Relaxed structures: PtPd3Ge2Si2

In PtPd3Ge2Si2, every Pt atom was replaced by Co, Ru or Ir. Each began in the structure of PtPd3Ge2Si2, and the atoms and the lattice relaxed within its symmetry.

CoPd3Ge2Si2 (P4mm), relaxed in PBEsol (GPAW):
{"group": "P4mm", "cell": {"a": 3.322, "c": 10.106}, "sites": [["Co", "1b", 0.5, 0.5, 0.8428], ["Ge", "1a", 0, 0, 0.4199], ["Ge", "1b", 0.5, 0.5, 0.5925], ["Pd", "1a", 0, 0, 0.159], ["Pd", "1a", 0, 0, 0.6813], ["Pd", "1b", 0.5, 0.5, 0.3226], ["Si", "1a", 0, 0, 0.9171], ["Si", "1b", 0.5, 0.5, 0.0648]]}

CoPd3Ge2Si2 (P4mm), held on the lattice of PtPd3Ge2Si2, relaxed in PBEsol (GPAW):
{"group": "P4mm", "cell": {"a": 3.414, "c": 10.149}, "sites": [["Co", "1b", 0.5, 0.5, 0.8435], ["Ge", "1a", 0, 0, 0.4177], ["Ge", "1b", 0.5, 0.5, 0.5945], ["Pd", "1a", 0, 0, 0.1584], ["Pd", "1a", 0, 0, 0.6802], ["Pd", "1b", 0.5, 0.5, 0.3225], ["Si", "1a", 0, 0, 0.9166], ["Si", "1b", 0.5, 0.5, 0.0666]]}
